Relaxed structures: Sr2MgIn7

One point defect at a time was put into Sr2MgIn7: Sr-on-Mg antisite; Sr interstitial. The perfect cell has 40 atoms. Its lattice was held, and the atoms relaxed.

Sr2MgIn7 (P-4m2), relaxed in r2SCAN:
{"group": "P-4m2", "cell": {"a": 4.795, "c": 12.424}, "sites": [["In", "1b", 0.5, 0.5, 0], ["In", "1c", 0.5, 0.5, 0.5], ["In", "1d", 0, 0, 0.5], ["In", "2g", 0, 0.5, 0.6382], ["In", "2g", 0, 0.5, 0.8637], ["Mg", "1a", 0, 0, 0], ["Sr", "2g", 0, 0.5, 0.2513]]}

Sr2MgIn7 (P-4m2), relaxed in PBEsol:
{"group": "P-4m2", "cell": {"a": 4.74, "c": 12.389}, "sites": [["In", "1b", 0.5, 0.5, 0], ["In", "1c", 0.5, 0.5, 0.5], ["In", "1d", 0, 0, 0.5], ["In", "2g", 0, 0.5, 0.639], ["In", "2g", 0, 0.5, 0.8629], ["Mg", "1a", 0, 0, 0], ["Sr", "2g", 0, 0.5, 0.2513]]}

A neutral Sr-on-Mg antisite in Sr2MgIn7 (P-4m2), 40-atom cell, relaxed in r2SCAN:
{"group": "I-4m2", "cell": {"a": 9.59, "c": 24.847}, "sites": [["In", "2c", 0, 0.5, 0.25], ["In", "2d", 0, 0.5, 0.75], ["In", "4e", 0, 0, 0.2518], ["In", "8g", 0.2477, 0.2477, 0], ["In", "8h", 0.2487, 0.2513, 0.25], ["In", "8i", 0, 0.2456, 0.9307], ["In", "8i", 0, 0.2476, 0.8177], ["In", "8i", 0, 0.2515, 0.3191], ["In", "8i", 0, 0.277, 0.4302], ["Mg", "2a", 0, 0, 0], ["Mg", "4f", 0, 0.5, 0.5075], ["Sr", "2b", 0, 0, 0.5], ["Sr", "8i", 0, 0.246, 0.1285], ["Sr", "8i", 0, 0.2577, 0.6308]]}

A neutral Sr-on-Mg antisite in Sr2MgIn7 (P-4m2), 40-atom cell, relaxed in PBEsol:
{"group": "I-4m2", "cell": {"a": 9.48, "c": 24.778}, "sites": [["In", "2c", 0, 0.5, 0.25], ["In", "2d", 0, 0.5, 0.75], ["In", "4e", 0, 0, 0.2522], ["In", "8g", 0.2473, 0.2473, 0], ["In", "8h", 0.248, 0.252, 0.25], ["In", "8i", 0, 0.2435, 0.9299], ["In", "8i", 0, 0.2476, 0.8177], ["In", "8i", 0, 0.2516, 0.32], ["In", "8i", 0, 0.2798, 0.4306], ["Mg", "2a", 0, 0, 0], ["Mg", "4f", 0, 0.5, 0.5097], ["Sr", "2b", 0, 0, 0.5], ["Sr", "8i", 0, 0.2452, 0.1292], ["Sr", "8i", 0, 0.2572, 0.6307]]}

A neutral Sr interstitial in Sr2MgIn7 (P-4m2), 40-atom cell, relaxed in r2SCAN:
41
Lattice="0 9.5905 0 -9.5905 0 0 4.7952 4.7952 12.4237" pbc="T T T"
In -7.153 2.601 0.058
In -2.247 3.046 0.066
In -7.241 7.222 0.061
Mg 0.197 5.287 0.787
In -2.956 0.482 1.175
Mg -0.872 8.223 1.576
In -7.708 9.591 1.713
In -2.393 5.433 1.772
In -6.866 4.85 1.899
Sr -4.806 7.386 3.04
Sr -0.043 2.491 3.063
Sr -4.753 2.441 3.156
Sr 0.378 6.893 3.994
In -2.19 9.354 4.117
In -2.418 4.821 4.532
In -6.988 9.581 4.467
In -6.906 4.715 4.716
In -2.422 11.763 5.923
In 0.047 4.536 6.146
In 0.082 9.491 6.059
In -4.556 9.382 6.157
In -7.106 11.82 6.235
In -2.506 7.179 6.317
In -4.62 4.701 6.412
In -6.876 7.214 6.361
In 0.071 7.071 7.817
In -0.103 11.769 7.754
In -4.684 11.774 7.899
In -4.771 6.997 8.392
Sr 2.171 4.528 8.845
Sr -2.187 4.618 8.861
Sr -2.177 9.437 9.062
Sr 2.237 9.568 9.119
In -0.239 11.878 10.557
In -4.75 11.584 10.704
In 0.166 7.103 10.753
In -4.702 8.482 10.884
Sr -4.873 5.331 11.53
In 2.177 12.281 11.91
Mg -0.573 4.737 12.218
Mg 0.075 9.645 12.37

A neutral Sr interstitial in Sr2MgIn7 (P-4m2), 40-atom cell, relaxed in PBEsol:
41
Lattice="0 9.48 0 -9.48 0 0 4.74 4.74 12.389" pbc="T T T"
In -2.171 3.076 0.114
In -7.176 7.122 0.145
Mg 0.173 5.15 0.846
In -2.887 0.5 1.172
Mg -0.778 8.111 1.491
In -7.597 9.553 1.69
In -2.419 5.474 1.762
In -6.768 4.746 1.911
Sr -0.065 2.421 3.111
Sr -4.826 7.292 3.063
Sr -4.71 2.375 3.163
Sr 0.346 6.805 3.975
In -2.213 9.214 4.05
In -6.963 9.474 4.445
In -2.436 4.756 4.479
In -6.877 4.608 4.707
In -2.391 11.611 5.894
In 0.023 9.377 6.027
In -0.004 4.491 6.129
In -4.522 9.289 6.144
In -6.783 7.119 6.31
In -2.463 7.091 6.286
In -6.96 11.651 6.266
In -4.579 4.642 6.398
In -0.077 11.639 7.737
In 0.112 6.986 7.796
In -4.546 11.643 7.945
In -4.708 6.932 8.366
Sr 2.185 4.462 8.786
Sr -2.158 4.6 8.857
Sr -2.121 9.293 9.007
Sr 2.227 9.473 9.088
In -0.315 11.712 10.517
In 0.278 6.98 10.718
In -4.707 11.496 10.739
In -4.623 8.449 10.828
Sr -4.841 5.333 11.474
In 2.089 12.196 11.855
Mg -0.553 14.139 12.186
Mg 0.071 9.516 12.316
In -2.286 7.307 12.374
